Relaxed structures: Sn3Ge5Se2Te6

One point defect at a time was put into Sn3Ge5Se2Te6: Se vacancy (next to 3 Ge and 3 Sn); Se-on-Sn antisite (site 1 of 3); Sn vacancy (site 3 of 3). The perfect cell has 48 atoms. Its lattice was held, and the atoms relaxed.

Sn3Ge5Se2Te6 (Cm), relaxed in r2SCAN:
{"group": "Cm", "cell": {"a": 7.863, "b": 4.237, "c": 27.797, "beta": 92.77}, "sites": [["Ge", "2a", 0.0139, 0.5, 0.5033], ["Ge", "2a", 0.1434, 0, 0.3808], ["Ge", "2a", 0.145, 0.5, 0.8591], ["Ge", "2a", 0.2659, 0.5, 0.2584], ["Ge", "2a", 0.275, 0, 0.7509], ["Se", "2a", 0.0166, 0.5, 0.6909], ["Se", "2a", 0.3928, 0.5, 0.801], ["Sn", "2a", 0.3704, 0, 0.1282], ["Sn", "2a", 0.3749, 0.5, 0.6342], ["Sn", "2a", 0.493, 0.5, 0.9899], ["Te", "2a", 0.0285, 0, 0.1932], ["Te", "2a", 0.1476, 0, 0.5613], ["Te", "2a", 0.1478, 0.5, 0.0555], ["Te", "2a", 0.2734, 0, 0.918], ["Te", "2a", 0.2772, 0.5, 0.4386], ["Te", "2a", 0.4036, 0, 0.3157]]}

A neutral Se vacancy (next to 3 Ge and 3 Sn) in Sn3Ge5Se2Te6 (Cm), 48-atom cell, relaxed in r2SCAN:
47
Lattice="3.9316 -6.3552 0 -3.9316 -6.3552 0 1.3415 0 -27.7643" pbc="T T T"
Sn 1.439 -8.384 -27.511
Sn 1.32 -12.628 -27.443
Sn 1.455 -4.229 -27.407
Te -0.928 -8.336 -25.498
Te 2.959 -6.248 -25.418
Te -0.868 -4.23 -25.382
Ge -0.078 -10.474 -23.848
Ge -0.021 -6.328 -23.812
Ge 0.25 -2.286 -23.665
Se -2.22 -6.319 -22.275
Se 1.834 -3.876 -22.212
Se 2.155 -8.794 -21.937
Ge -1.253 -8.28 -20.843
Ge -1.295 -4.559 -20.644
Ge 2.828 -6.918 -20.364
Se 0.672 -1.953 -19.192
Se 0.701 -10.617 -19.077
Sn 0.772 -5.393 -18.612
Sn 1.865 -8.477 -17.596
Sn -2.098 -6.312 -17.638
Te 3.633 -6.336 -15.657
Te -0.324 -4.254 -15.694
Te -0.416 -8.479 -15.611
Ge 0.557 -6.353 -14.062
Ge 0.677 -2.15 -14.095
Ge 0.716 -10.537 -14.044
Te 2.419 -8.439 -12.253
Te -1.549 -6.34 -12.217
Te 2.448 -4.218 -12.236
Ge -0.544 -8.459 -10.63
Ge 3.388 -6.325 -10.632
Ge -0.556 -4.199 -10.642
Te 1.242 -10.543 -8.806
Te 1.243 -6.305 -8.799
Te 1.25 -2.082 -8.8
Ge 2.237 -8.418 -7.206
Ge -1.696 -6.312 -7.22
Ge 2.242 -4.199 -7.2
Te 0.082 -8.398 -5.368
Te 4.008 -6.289 -5.388
Te 0.088 -4.176 -5.355
Sn 1.221 -10.521 -3.59
Sn 1.212 -2.055 -3.561
Sn 1.247 -6.299 -3.539
Te -1.073 -10.49 -1.546
Te -1.054 -6.273 -1.492
Te -1.067 -2.048 -1.508

A neutral Se vacancy (next to 3 Ge and 3 Sn) in Sn3Ge5Se2Te6 (Cm), 48-atom cell, relaxed in PBEsol:
47
Lattice="3.7113 -6.3057 -0.0578 -3.7113 -6.3057 0.0578 1.6746 0 -27.5937" pbc="T T T"
Sn 1.819 -8.379 -27.232
Sn -1.942 -6.27 -27.178
Sn 1.797 -4.204 -27.198
Te -0.527 -8.333 -25.174
Te 3.116 -6.258 -25.186
Te -0.539 -4.202 -25.154
Ge 0.563 -6.315 -23.598
Ge 0.489 -10.478 -23.533
Ge 0.61 -2.2 -23.492
Se -1.837 -6.304 -21.952
Se 2.079 -3.975 -22.005
Se 2.136 -8.502 -21.941
Ge -0.719 -8.371 -20.536
Ge 3.243 -6.613 -20.494
Ge -0.876 -4.351 -20.481
Se 0.799 -10.499 -18.998
Se 0.841 -2.072 -19.027
Sn 1.201 -5.352 -18.614
Sn 1.938 -8.319 -17.566
Sn -1.642 -6.298 -17.52
Te 3.475 -6.246 -15.643
Te -0.232 -4.123 -15.642
Te -0.289 -8.411 -15.498
Ge 0.991 -10.485 -14.02
Ge 0.808 -6.307 -14.029
Ge 0.845 -2.034 -14.025
Te 2.315 -8.351 -12.207
Te 2.339 -4.164 -12.214
Te -1.373 -6.272 -12.14
Ge -0.268 -8.417 -10.584
Ge 3.424 -6.248 -10.636
Ge -0.236 -4.166 -10.597
Te 1.204 -10.461 -8.779
Te 1.206 -6.255 -8.784
Te 1.206 -2.057 -8.775
Ge 2.344 -8.378 -7.207
Ge 2.35 -4.17 -7.217
Ge -1.383 -6.277 -7.148
Te 0.071 -8.352 -5.374
Te 3.781 -6.255 -5.432
Te 0.066 -4.155 -5.372
Sn 1.262 -2.071 -3.553
Sn 1.264 -10.466 -3.539
Sn 1.27 -6.275 -3.532
Te -1.072 -10.448 -1.468
Te -1.063 -2.059 -1.474
Te -1.077 -6.259 -1.443

A neutral Se-on-Sn antisite (site 1 of 3) in Sn3Ge5Se2Te6 (Cm), 48-atom cell, relaxed in r2SCAN:
48
Lattice="3.9316 -6.3552 0 -3.9316 -6.3552 0 1.3415 0 -27.7643" pbc="T T T"
Sn 1.277 -8.509 -27.592
Sn 1.277 -4.201 -27.592
Se 4.828 -6.355 -27.075
Te -0.943 -8.475 -25.473
Te -0.943 -4.236 -25.473
Te 2.996 -6.355 -25.372
Ge 0.054 -10.482 -23.855
Ge 0.023 -6.355 -23.901
Ge 0.054 -2.228 -23.855
Se 1.996 -8.549 -22.225
Se -1.882 -6.355 -22.228
Se 1.996 -4.162 -22.225
Ge 2.85 -6.355 -20.865
Ge -1.039 -8.448 -20.81
Ge -1.039 -4.263 -20.81
Se 0.883 -10.621 -19.19
Se 0.924 -6.355 -19.196
Se 0.883 -2.089 -19.19
Sn 1.928 -8.493 -17.59
Sn -2.017 -6.355 -17.576
Sn 1.928 -4.217 -17.59
Te -0.327 -8.479 -15.601
Te 3.588 -6.355 -15.603
Te -0.327 -4.232 -15.601
Ge 0.614 -6.355 -13.955
Ge 0.621 -10.597 -13.949
Ge 0.621 -2.113 -13.949
Te 2.377 -8.467 -12.199
Te -1.562 -6.355 -12.209
Te 2.377 -4.243 -12.199
Ge -0.618 -8.482 -10.563
Ge -0.618 -4.228 -10.563
Ge 3.351 -6.355 -10.537
Te 1.16 -10.576 -8.813
Te 1.183 -6.355 -8.789
Te 1.16 -2.134 -8.813
Ge -1.833 -6.355 -7.197
Ge 2.187 -8.428 -7.138
Ge 2.187 -4.282 -7.138
Te 3.871 -6.355 -5.474
Te -0.008 -8.449 -5.387
Te -0.008 -4.261 -5.387
Sn 1.121 -10.535 -3.531
Sn 1.091 -6.355 -3.517
Sn 1.121 -2.175 -3.531
Te -1.252 -10.496 -1.693
Te -1.252 -2.214 -1.693
Te -1.221 -6.355 -1.529

A neutral Se-on-Sn antisite (site 1 of 3) in Sn3Ge5Se2Te6 (Cm), 48-atom cell, relaxed in PBEsol:
48
Lattice="3.7113 -6.3057 -0.0578 -3.7113 -6.3057 0.0578 1.6746 0 -27.5937" pbc="T T T"
Sn 1.687 -8.411 -27.314
Sn 1.687 -4.2 -27.314
Se 5.037 -6.306 -27.037
Te -0.551 -8.399 -25.275
Te 3.175 -6.306 -25.276
Te -0.551 -4.212 -25.275
Ge 0.524 -10.381 -23.651
Ge 0.45 -6.306 -23.659
Ge 0.524 -2.23 -23.651
Se 2.125 -8.471 -22.14
Se -1.537 -6.306 -22.078
Se 2.125 -4.14 -22.14
Ge 3.045 -6.306 -20.732
Ge -0.62 -8.387 -20.642
Ge -0.62 -4.224 -20.642
Se 0.967 -10.542 -19.146
Se 1.002 -6.306 -19.134
Se 0.967 -2.069 -19.146
Sn 2.067 -8.423 -17.495
Sn 2.067 -4.188 -17.495
Sn -1.657 -6.306 -17.437
Te 3.505 -6.306 -15.571
Te -0.19 -8.409 -15.499
Te -0.19 -4.202 -15.499
Ge 0.873 -10.506 -13.848
Ge 0.875 -6.306 -13.842
Ge 0.873 -2.106 -13.848
Te 2.342 -8.408 -12.18
Te 2.342 -4.203 -12.18
Te -1.368 -6.306 -12.119
Ge -0.311 -8.403 -10.458
Ge 3.418 -6.306 -10.496
Ge -0.311 -4.208 -10.458
Te 1.164 -10.504 -8.796
Te 1.171 -6.306 -8.795
Te 1.164 -2.107 -8.796
Ge 2.293 -8.376 -7.115
Ge -1.487 -6.306 -7.079
Ge 2.293 -4.236 -7.115
Te 3.697 -6.306 -5.5
Te 0 -8.401 -5.423
Te 0 -4.21 -5.423
Sn 1.194 -10.448 -3.496
Sn 1.109 -6.306 -3.464
Sn 1.194 -2.163 -3.496
Te -1.153 -10.48 -1.623
Te -1.153 -2.131 -1.623
Te -1.228 -6.306 -1.5

A neutral Sn vacancy (site 3 of 3) in Sn3Ge5Se2Te6 (Cm), 48-atom cell, relaxed in r2SCAN:
47
Lattice="3.9316 -6.3552 0 -3.9316 -6.3552 0 1.3415 0 -27.7643" pbc="T T T"
Sn 1.373 -8.485 -27.51
Sn 1.373 -4.225 -27.51
Sn -2.456 -6.355 -27.412
Te -0.937 -8.497 -25.606
Te -0.937 -4.213 -25.606
Te 3.034 -6.355 -25.532
Ge -0.224 -6.355 -23.941
Ge 0.214 -10.821 -23.778
Ge 0.214 -1.889 -23.778
Se -2.299 -6.355 -22.495
Se 2.111 -8.286 -22.204
Se 2.111 -4.424 -22.204
Ge -1.02 -8.814 -20.705
Ge -1.02 -3.896 -20.705
Ge 2.906 -6.355 -20.642
Se 0.726 -10.295 -19.261
Se 0.726 -2.416 -19.261
Se 0.812 -6.355 -19.115
Sn 1.754 -8.413 -17.529
Sn 1.754 -4.297 -17.529
Te -0.492 -8.445 -15.561
Te 3.464 -6.355 -15.587
Te -0.492 -4.266 -15.561
Ge 0.671 -6.355 -14.062
Ge 0.46 -10.602 -14.029
Ge 0.46 -2.108 -14.029
Te -1.597 -6.355 -12.173
Te 2.275 -8.487 -12.148
Te 2.275 -4.224 -12.148
Ge -0.642 -8.448 -10.604
Ge 3.31 -6.355 -10.626
Ge -0.642 -4.263 -10.604
Te 1.173 -6.355 -8.757
Te 1.17 -10.599 -8.739
Te 1.17 -2.111 -8.739
Ge 2.195 -8.471 -7.183
Ge -1.732 -6.355 -7.17
Ge 2.195 -4.239 -7.183
Te 0.042 -8.475 -5.35
Te 0.042 -4.235 -5.35
Te 3.98 -6.355 -5.338
Sn 1.212 -6.355 -3.563
Sn 1.219 -10.588 -3.529
Sn 1.219 -2.122 -3.529
Te -1.086 -10.605 -1.566
Te -1.11 -6.355 -1.606
Te -1.086 -2.105 -1.566

A neutral Sn vacancy (site 3 of 3) in Sn3Ge5Se2Te6 (Cm), 48-atom cell, relaxed in PBEsol:
47
Lattice="3.7113 -6.3057 -0.0578 -3.7113 -6.3057 0.0578 1.6746 0 -27.5937" pbc="T T T"
Sn 1.777 -8.41 -27.262
Sn 1.777 -4.201 -27.262
Sn -1.905 -6.306 -27.138
Te -0.537 -8.435 -25.275
Te 3.154 -6.306 -25.319
Te -0.537 -4.177 -25.275
Ge 0.58 -10.622 -23.561
Ge 0.368 -6.306 -23.59
Ge 0.58 -1.99 -23.561
Se 2.082 -8.346 -22.13
Se -1.765 -6.306 -22.118
Se 2.082 -4.265 -22.13
Ge 2.995 -6.306 -20.632
Ge -0.686 -8.622 -20.531
Ge -0.686 -3.989 -20.531
Se 0.808 -10.37 -19.105
Se 0.906 -6.306 -19.108
Se 0.808 -2.242 -19.105
Sn 1.947 -8.372 -17.503
Sn 1.947 -4.239 -17.503
Te 3.439 -6.306 -15.552
Te -0.317 -8.374 -15.491
Te -0.317 -4.238 -15.491
Ge 0.782 -10.463 -13.971
Ge 0.986 -6.306 -14.003
Ge 0.782 -2.148 -13.971
Te 2.288 -8.422 -12.139
Te -1.411 -6.306 -12.096
Te 2.288 -4.189 -12.139
Ge 3.477 -6.306 -10.633
Ge -0.302 -8.371 -10.543
Ge -0.302 -4.241 -10.543
Te 1.183 -6.306 -8.755
Te 1.177 -10.514 -8.745
Te 1.177 -2.098 -8.745
Ge 2.329 -8.398 -7.18
Ge 2.329 -4.213 -7.18
Ge -1.372 -6.306 -7.139
Te 0.048 -8.408 -5.376
Te 3.765 -6.306 -5.433
Te 0.048 -4.203 -5.376
Sn 1.261 -10.51 -3.533
Sn 1.258 -6.306 -3.538
Sn 1.261 -2.101 -3.533
Te -1.07 -10.524 -1.528
Te -1.092 -6.306 -1.539
Te -1.07 -2.088 -1.528
